HfNbTi2O8 (Cm)

The starting structure is that of TiO2 (C2/m), with 1/4 of the Ti replaced by Nb and 1/4 of the Ti replaced by Hf in one ordered arrangement.

Structure relaxed by PBEsol in a DFT program. Relaxed separately: the machine-learned potential SevenNet-l3i5.

Computing times, on virtual CPUs of a shared Intel Xeon (Granite Rapids) server
Method | k-points | One run
PBEsol | 9×9×5 | 2.4 min on 2 CPUs
r2SCAN | 9×9×5 | 4.7 min on 1 CPU
SevenNet-l3i5 | n/a | under 1 s on 1 CPU
One run is the wall time to compute the 12-atom cell from scratch, at fixed geometry with those k-points, plus any analysis of its bands, orbitals and charges, which differs between methods.

The density of states is a broadened average over interpolated bands, and can be 20% or more from the value at the Fermi level itself. The orbitals' densities at the program's own Fermi level add up to more than the PBEsol density of states. Two such values in three are over 10% too low, and some by half.

The crystal is monoclinic (Cm). Its primitive cell in extended XYZ format, in Å:
12
Lattice="-1.9511 -1.828 5.9364 1.9511 -1.828 5.9364 0 6.6748 0.0001" pbc="T T T"
O 0 2.267 0.759
O 0 2.327 7.52
O 0 -0.425 1.669
O 0 0.793 11.21
O 0 -0.376 8.704
O 0 3.359 10.229
O 0 3.363 3.113
O 0 0.701 4.259
Ti 0 1.758 9.505
Ti 0 1.299 2.359
Nb 0 4.427 1.271
Hf 0 -1.38 10.638

At 0 K, SevenNet-l3i5 finds no imaginary vibration at the zone centre.

Property | PBEsol | SevenNet-l3i5
Formation energy (eV/atom) | −3.078 | −3.008
Volume per atom (Å³) | 12.89 | 13.39
Bulk modulus (GPa) | n/a | 168
Density of states within 0.4 eV of E_F (states/eV per atom) | 0.30 | n/a

It has no band gap in PBEsol, and the states at the Fermi level are mainly Ti d and Nb d.